Relaxed structures: HfSSe

A second layer was laid on a sheet of HfSSe, in different stackings. The atoms and the in-plane lattice relaxed, and the threefold axis kept the layers from sliding.

A sheet of HfSSe, relaxed in r2SCAN+D3(BJ) (VASP):
3
Lattice="3.6885 0 0 -1.8442 3.1943 0 0 0 16.1103" pbc="T T F"
Se 0 2.13 6.553
Hf 0 0 8.155
S 1.844 1.065 9.536

A sheet of HfSSe, relaxed in rev-vdW-DF2 (Quantum ESPRESSO):
3
Lattice="3.6873 0 0 -1.8437 3.1933 0 0 0 16.1103" pbc="T T F"
Se 0 2.129 6.539
Hf 0 0 8.154
S 1.844 1.064 9.551

A sheet of HfSSe, two layers, parallel, Se over Hf, relaxed in r2SCAN+D3(BJ) (VASP):
6
Lattice="3.6863 0 0 -1.8431 3.1924 0 0 0 22.0168" pbc="T T F"
Se 1.843 1.064 6.422
Hf 0 2.128 8.025
S 0 0 9.405
Se 0 2.128 12.615
Hf 0 0 14.217
S 1.843 1.064 15.598

A sheet of HfSSe, two layers, parallel, Se over Hf, relaxed in rev-vdW-DF2 (Quantum ESPRESSO):
6
Lattice="3.6872 0 0 -1.8436 3.1932 0 0 0 22.0168" pbc="T T F"
Se 1.844 1.064 6.409
Hf 0 2.129 8.023
S 0 0 9.422
Se 0 2.129 12.6
Hf 0 0 14.215
S 1.844 1.064 15.612

A sheet of HfSSe, two layers, parallel, Se over Hf, relaxed in LDA (GPAW):
6
Lattice="3.6198 0 0 -1.8099 3.1348 0 0 0 22.0168" pbc="T T F"
Se 1.81 1.045 6.494
Hf 0 2.09 8.104
S 0 0 9.492
Se 0 2.09 12.527
Hf 0 0 14.141
S 1.81 1.045 15.524

A sheet of HfSSe, two layers, parallel, Se over S, relaxed in r2SCAN+D3(BJ) (VASP):
6
Lattice="3.6853 0 0 -1.8427 3.1916 0 0 0 22.7168" pbc="T T F"
Se 1.843 1.064 6.553
Hf 0 2.128 8.156
S 0 0 9.536
Se 0 0 13.184
Hf 1.843 1.064 14.785
S 0 2.128 16.168

A sheet of HfSSe, two layers, parallel, Se over S, relaxed in rev-vdW-DF2 (Quantum ESPRESSO):
6
Lattice="3.686 0 0 -1.843 3.1922 0 0 0 22.7168" pbc="T T F"
Se 1.843 1.064 6.551
Hf 0 2.128 8.166
S 0 0 9.563
Se 0 0 13.158
Hf 1.843 1.064 14.773
S 0 2.128 16.171

A sheet of HfSSe, two layers, parallel, Se over S, relaxed in LDA (GPAW):
6
Lattice="3.619 0 0 -1.8095 3.1341 0 0 0 22.7168" pbc="T T F"
Se 1.809 1.045 6.635
Hf 0 2.089 8.247
S 0 0 9.633
Se 0 0 13.086
Hf 1.809 1.045 14.698
S 0 2.089 16.083

A sheet of HfSSe, two layers, turned 180°, Se over Hf, relaxed in r2SCAN+D3(BJ) (VASP):
6
Lattice="3.6862 0 0 -1.8431 3.1924 0 0 0 22.0168" pbc="T T F"
Se 1.843 1.064 6.45
Hf 0 2.128 8.052
S 0 0 9.432
Se 0 2.128 12.588
Hf 1.843 1.064 14.189
S 0 0 15.571

A sheet of HfSSe, two layers, turned 180°, Se over Hf, relaxed in rev-vdW-DF2 (Quantum ESPRESSO):
6
Lattice="3.6874 0 0 -1.8437 3.1933 0 0 0 22.0168" pbc="T T F"
Se 1.844 1.064 6.443
Hf 0 2.129 8.057
S 0 0 9.455
Se 0 2.129 12.566
Hf 1.844 1.064 14.181
S 0 0 15.579

A sheet of HfSSe, two layers, turned 180°, Se over Hf, relaxed in LDA (GPAW):
6
Lattice="3.6196 0 0 -1.8098 3.1346 0 0 0 22.0168" pbc="T T F"
Se 1.81 1.045 6.536
Hf 0 2.09 8.146
S 0 0 9.534
Se 0 2.09 12.485
Hf 1.81 1.045 14.098
S 0 0 15.483

A sheet of HfSSe, two layers, turned 180°, Se over S, relaxed in r2SCAN+D3(BJ) (VASP):
6
Lattice="3.6853 0 0 -1.8426 3.1915 0 0 0 22.7168" pbc="T T F"
Se 1.843 1.064 6.557
Hf 0 2.128 8.16
S 0 0 9.54
Se 0 0 13.18
Hf 0 2.128 14.781
S 1.843 1.064 16.163

A sheet of HfSSe, two layers, turned 180°, Se over S, relaxed in rev-vdW-DF2 (Quantum ESPRESSO):
6
Lattice="3.6862 0 0 -1.8431 3.1923 0 0 0 22.7168" pbc="T T F"
Se 1.843 1.064 6.56
Hf 0 2.128 8.175
S 0 0 9.572
Se 0 0 13.149
Hf 0 2.128 14.763
S 1.843 1.064 16.161

A sheet of HfSSe, two layers, turned 180°, Se over S, relaxed in LDA (GPAW):
6
Lattice="3.6189 0 0 -1.8095 3.1341 0 0 0 22.7168" pbc="T T F"
Se 1.809 1.045 6.638
Hf 0 2.089 8.25
S 0 0 9.636
Se 0 0 13.083
Hf 0 2.089 14.695
S 1.809 1.045 16.08
